La2LuNi2 (Cmmm)

This crystal was modelled from La2YNi2 (Cmmm) by replacing Y by Lu.

The geometry is from r2SCAN (our DFT code, 500 eV cutoff) under symmetry constraints. Values from the hybrid HSE06 (our DFT code) follow a separate relaxation.

Computing times, on virtual CPUs of a shared AMD EPYC server
Method | k-points | One run
r2SCAN (our DFT code) | 10×10×10 | 75 s on 1 CPU
r2SCAN+rVV10 (our DFT code) | 10×10×10 | 64 s on 1 CPU
HSE06 (our DFT code) | 8×8×8 | 58 s on 8 CPUs
PBEsol+DMFT (w2dynamics) | 8×8×8 | not given
One run is the wall time to compute the 5-atom cell from scratch, at fixed geometry with those k-points, plus any analysis of its bands, orbitals and charges, which differs between methods. DMFT's k-points and times are for primitive cells, which can have fewer atoms, and one run covers its bands and all the iterations of its loop.

The properties listed below are for a state with no moment on Ni. The plasma energy is the unscreened one, from the bands' slopes on the Fermi surface, which was sampled on a fine grid of its own, and not on the k-mesh. It is not the plasmon's energy, which is shifted by transitions between bands. Among metals that have been measured, Drude fits to optical data mostly come within 10% of such values for simple and noble metals. They are up to about 40% lower for transition metals and their compounds, and lower still for strongly correlated ones. The mean over directions is a root mean square. The resistivity is only the part that phonons cause in a perfect, ordered crystal, by the Boltzmann equation with harmonic phonons and no thermal expansion. In tests, half of 74 compounds measured 1.1 to 2 times r2SCAN's value, or 1.2 to 2.1 times PBEsol's, in part from their defects. A quarter measured more, carbides often several times as much, and a few about a third less than was computed. The mean over directions is the inverse of the mean conductivity, and is near a polycrystal's value. HSE06 tends to make a metal's bands too wide and its moments too large, so a GGA is often nearer to measurement.

Orthorhombic, Cmmm (No. 65), with a = 4.387 Å, b = 13.950 Å, c = 3.957 Å
Ni 4j (0, 0.2979, 1/2)
Lu 2c (0, 1/2, 1/2)
La 4i (0, 0.1449, 0)

Property | Method and value
Formation energy (eV/atom) | r2SCAN gives −0.211, HSE06 gives −0.259
Volume per atom (Å³) | r2SCAN gives 24.22, HSE06 gives 24.69
Resistivity from phonons at 300 K (mean over directions), in μΩ cm | r2SCAN gives 68.4
Drude plasma energy (mean over directions), in eV | r2SCAN gives 3.13

It has no band gap in r2SCAN. It has none in HSE06 either. LDA in the program GPAW has no result, as it didn't converge within the allowed steps. Dynamical mean-field theory (PBEsol+DMFT in w2dynamics; U = 8.5 eV and J = 0.93 eV on Ni d; no 4f states) describes the paramagnet at 600 K. Such results depend on U and J. The paramagnet is a Fermi liquid. It has a mass enhancement of 1.1 and no large unscreened d moment.

At 0 K, r2SCAN finds no imaginary vibration in a supercell of 135 atoms.